Crystal record: Ag2GaBSi2 (P-6m2)

This crystal was built from Cu2GaBSi2 (P-6m2; itself made from LiBC by substitution) by replacing Cu by Ag.

We optimised the atoms and lattice with plane-wave PBEsol in VASP, keeping the symmetry. For comparison we relaxed it with the machine-learned potential PET-OMAD-S.

Computing times, on virtual CPUs of a shared server
Method | k-points | One run
PBEsol (VASP) | 11×11×6 | 80 s on 1 CPU
PET-OMAD-S | n/a | under 1 s on 1 CPU
One run is the wall time to compute the 6-atom cell from scratch, at fixed geometry with those k-points, plus any analysis of its bands, orbitals and charges, which differs between methods.

A machine-learned potential finds that this structure, once disturbed, distorts and gains at least 322 meV per atom. The density of states is a broadened average over interpolated bands, and can be 20% or more from the value at the Fermi level itself.

Method | Formation energy (eV/atom) | Volume per atom (Å³) | Density of states at E_F (states/eV per atom)
PBEsol | 0.566 | 16.05 | 0.21
PET-OMAD-S | 0.576 | 16.10 | n/a

It has no band gap in PBEsol.

At 0 K, PET-OMAD-S finds it unstable, with imaginary vibration at the zone centre (down to 149i cm⁻¹). In PBEsol it is unstable against its elements.

Hexagonal, P-6m2 (No. 187), with a = 3.797 Å, c = 7.711 Å
B 1d (1/3, 2/3, 1/2)
Si 1b (0, 0, 1/2), 1c (1/3, 2/3, 0)
Ag 2i (2/3, 1/3, 0.265)
Ga 1a (0, 0, 0)